Computed properties of Rb2TcCl2Br4 (I4/mmm)

The starting structure is a calculated one, made by putting other elements into a structure from the Materials Project or the Crystallography Open Database and relaxing it with the learned potential PET-OMat.

Method
We optimised the atoms and lattice with plane-wave r2SCAN in VASP, keeping the symmetry. For comparison we relaxed it with PBEsol (Quantum ESPRESSO) and the machine-learned potential SevenNet-l3i5.

Computing times, on virtual CPUs of a shared Intel Xeon server
Method | k-points | One run
r2SCAN (VASP) | 6×6×6 | not given
PBEsol (Quantum ESPRESSO) | 6×6×6 | 3.6 min on 8 CPUs
TASK (VASP) | 6×6×6 | not given
SevenNet-l3i5 | n/a | under 1 s on 1 CPU
One run is the wall time to compute the 9-atom cell from scratch, at fixed geometry with those k-points, plus any analysis of its bands, orbitals and charges, which differs between methods.

The formation energy's elemental references include the Br2 molecule. The density of states is a broadened average over interpolated bands, and can be 20% or more from the value at the Fermi level itself.

Structure
The crystal is tetragonal (I4/mmm). Its primitive cell in extended XYZ format, in Å:
9
Lattice="-3.6526 3.6526 5.0844 3.6526 -3.6526 5.0844 3.6526 3.6526 -5.0844" pbc="T T T"
Cl 0 0 2.345
Cl 0 0 7.824
Br 1.773 1.773 0
Br 1.879 1.879 5.084
Br 1.879 -1.879 5.084
Br -1.879 1.879 5.084
Rb 0 3.653 2.542
Rb 3.653 0 2.542
Tc 0 0 0

Properties
Method | Formation energy (eV/atom) | Volume per atom (Å³) | Density of states at E_F (states/eV per atom) | Highest phonon at Γ (cm⁻¹)
r2SCAN | −1.346 | 30.15 | 1.38 | n/a
PBEsol | −1.207 | 28.77 | 1.26 | n/a
SevenNet-l3i5 | −1.228 | 34.08 | n/a | 328

It has no band gap in r2SCAN, and the states at the Fermi level are mainly Tc d. Local-orbital LDA in the program SIESTA disagrees on the volume per atom, giving 26.37 Å³. The hybrid HSE03 in the program VASP has no result, as it failed a test of convergence. The hybrid HSE06 in the program VASP has no result, as it failed a test of convergence.

Stability
At 0 K, PBEsol in the program VASP finds no imaginary vibration at the zone centre, though SevenNet-l3i5 finds a vibration that is very soft or unstable.